In2TaNbO8 (I-4m2)

This crystal was built from B2TaNbO8 (I-4m2; itself made from BTaO4 by substitution) by replacing B by In.

Method
We optimised the atoms and lattice with plane-wave LDA in VASP, keeping the symmetry. We then ran r2SCAN (VASP) on the result. For comparison we relaxed it with the machine-learned potential MACE-MPA-0.

Computing times, on virtual CPUs of a shared server
Method | k-points | One run
LDA (VASP) | 8×8×8 | 3.4 min on 2 CPUs
r2SCAN (VASP) | 8×8×8 | 3.5 min on 6 CPUs
MACE-MPA-0 | n/a | under 1 s on 1 CPU
One run is the wall time to compute the 12-atom cell from scratch, at fixed geometry with those k-points, plus any analysis of its bands, orbitals and charges, which differs between methods.

The cell's proportions changed by 22% as it relaxed. A machine-learned potential finds that this structure, once disturbed, distorts and gains at least 200 meV per atom. In LDA, the conduction edge lies off the points of symmetry and was only roughly located, which at times puts the electron mass 10% or more off.

Structure
The crystal is tetragonal (I-4m2). Its primitive cell in fractional coordinates:
a, b, c = 5.719, 5.719, 5.719 Å; α, β, γ = 111.63°, 111.63°, 105.23°
In 0 0 0
In 0.75 0.25 0.5
O 0.5839 0.7721 0.8118
O 0.5229 0.2113 0.6884
O 0.2279 0.0397 0.8118
O 0.1655 0.4771 0.6884
O 0.7887 0.4771 0.3116
O 0.2279 0.4161 0.1882
O 0.9603 0.7721 0.1882
O 0.5229 0.8345 0.3116
Nb 0.25 0.75 0.5
Ta 0.5 0.5 0

Stability
At 0 K, MACE-MPA-0 finds it unstable, with imaginary vibration at the zone centre (down to 59i cm⁻¹).

Properties
Property | LDA | MACE-MPA-0 | r2SCAN
Band gap (eV) | 2.48 | n/a | 2.91
Formation energy (eV/atom) | −2.366 | −2.117 | n/a
Volume per atom (Å³) | 11.95 | 12.73 | n/a
Harmonic-mean electron mass (m_e) | 0.669 | n/a | n/a

In LDA the gap is indirect; the valence edge is mainly O p; the conduction edge is mainly Nb d and Ta d.